Monoclinic Na7LiS4 from first principles

This crystal was built from Li2S (Pnma) by replacing 87.5% of the Li by Na in an ordered pattern.

Method
Structure relaxed by HSE06 in a DFT program. Relaxed separately: r2SCAN and the machine-learned potential MACE-MPA-0+D3(BJ).

Computing times, on virtual CPUs of a shared Intel Xeon server
Method | k-points | One run
HSE06 | 3×4×3 | 3 min on 2 CPUs
r2SCAN | 4×7×4 | 2.6 min on 2 CPUs
r2SCAN+D3(BJ)-ATM | 4×7×4 | 1.9 min on 2 CPUs
MACE-MPA-0+D3(BJ) | n/a | 1 s on 1 CPU
One run is the wall time to compute the 12-atom cell from scratch, at fixed geometry with those k-points, plus any analysis of its bands, orbitals and charges, which differs between methods. Semilocal runs correct the energies, forces and stresses of HSE06 for a coarse k-mesh, and a single run's time leaves them out.

The formation energy's elemental references include the S8 molecule. The HSE06 k-mesh is coarse, which can put its gap about 0.05 eV off.

Structure
data_Na7LiS4
_symmetry_space_group_name_H-M 'Pm'
_symmetry_Int_Tables_number 6
_cell_length_a 7.054
_cell_length_b 4.24
_cell_length_c 8.125
_cell_angle_alpha 90
_cell_angle_beta 91.34
_cell_angle_gamma 90
loop_
_atom_site_label
_atom_site_fract_x
_atom_site_fract_y
_atom_site_fract_z
Na1 0.5185 0.5 0.3111
Na2 0.4871 0 0.6635
Na3 0.9761 0 0.8444
Na4 0.0307 0.5 0.1775
Na5 0.6401 0.5 0.927
Li1 0.3606 0 0.0703
Na6 0.8532 0 0.4259
Na7 0.1521 0.5 0.576
S1 0.7565 0.5 0.6131
S2 0.2443 0 0.3722
S3 0.7235 0 0.113
S4 0.2573 0.5 0.906

Properties
Property | Method and value
Band gap (eV) | HSE06 gives 3.40, r2SCAN gives 3.08
Formation energy (eV/atom) | HSE06 gives −1.168, r2SCAN gives −1.278, MACE-MPA-0+D3(BJ) gives −1.202
Volume per atom (Å³) | HSE06 gives 20.25, r2SCAN gives 20.16, MACE-MPA-0+D3(BJ) gives 19.43
Bulk modulus (GPa) | MACE-MPA-0+D3(BJ) gives 35
Harmonic-mean electron mass (m_e) | r2SCAN gives 0.294
Harmonic-mean hole mass (m_e) | r2SCAN gives 0.90

In HSE06 the gap is direct.

Stability
At 0 K, HSE06 finds no imaginary vibration at the zone centre.